Tetragonal TiNbIn from first principles

This crystal was modelled from HfNbIn (I4mm) by replacing Hf by Ti.

We optimised the atoms and lattice with plane-wave r2SCAN in our DFT code, keeping the symmetry. For comparison we relaxed it with the hybrid HSE06 (our DFT code).

Computing times, on virtual CPUs of a shared Intel Xeon server
Method | k-points | One run
r2SCAN (our DFT code) | 12×12×12 | 92 s on 1 CPU
r2SCAN (VASP) | 12×12×12 | not given
mBEEF (VASP) | 12×12×12 | not given
r2SCAN+SOC (our DFT code) | 12×12×12 | 2.8 min on 1 CPU
HSE03 (our DFT code) | 10×10×10 | 71 s on 4 CPUs
HSE06 (our DFT code) | 10×10×10 | 76 s on 4 CPUs
One run is the wall time to compute the 3-atom cell from scratch, at fixed geometry with those k-points, plus any analysis of its bands, orbitals and charges, which differs between methods.

A machine-learned potential finds that this structure, once disturbed, distorts and gains at least 11 meV per atom. The plasma energy is the unscreened one, from the bands' slopes on the Fermi surface, which was sampled on a fine grid of its own, and not on the k-mesh. It is not the plasmon's energy, which is shifted by transitions between bands. Among metals that have been measured, Drude fits to optical data mostly come within 10% of such values for simple and noble metals. They are up to about 40% lower for transition metals and their compounds, and lower still for strongly correlated ones. The mean over directions is a root mean square, and can be far from the value in any one direction: here the values in the basal plane and along c differ by a factor of up to 1.6. The product ρλ of resistivity and mean free path follows from the Fermi surface alone, which was sampled on a fine grid of its own, and not on the k-mesh. It assumes one mean free path λ for all electrons, and gives neither ρ nor λ by itself. The smaller it is, the less resistivity a thin film's or wire's surfaces add. As a guide to real films it is rough: among metals that have been measured, fits to resistivity against thickness match it for some, and are larger for most, at times tenfold. The mean over directions is a harmonic one, and can be far from the value in any one direction: here the values in the basal plane and along c differ by a factor of up to 2.1. HSE06 tends to make a metal's bands too wide and its moments too large, so a GGA is often nearer to measurement.

{"space_group": "I4mm (No. 107)", "abc_angstrom": [3.437, 3.437, 9.548], "angles": [90, 90, 90], "sites": [["Nb", "2a", 0, 0, 0.65], ["In", "2a", 0, 0, 0.3277], ["Ti", "2a", 0, 0, 0.0028]]}

Formation energy (eV/atom): r2SCAN gives −0.094, HSE06 gives −0.073
Volume per atom (Å³): r2SCAN gives 18.80, HSE06 gives 18.65
Drude plasma energy (mean over directions), in eV: r2SCAN gives 3.59
Resistivity times mean free path, ρλ (mean over directions), in 10⁻¹⁶ Ω m²: r2SCAN gives 11.3

It has no band gap in r2SCAN, and the states at the Fermi level are mainly Nb d and Ti d. It has none in HSE03 or HSE06 either.

At 0 K, PBEsol in our DFT code finds it unstable against strain.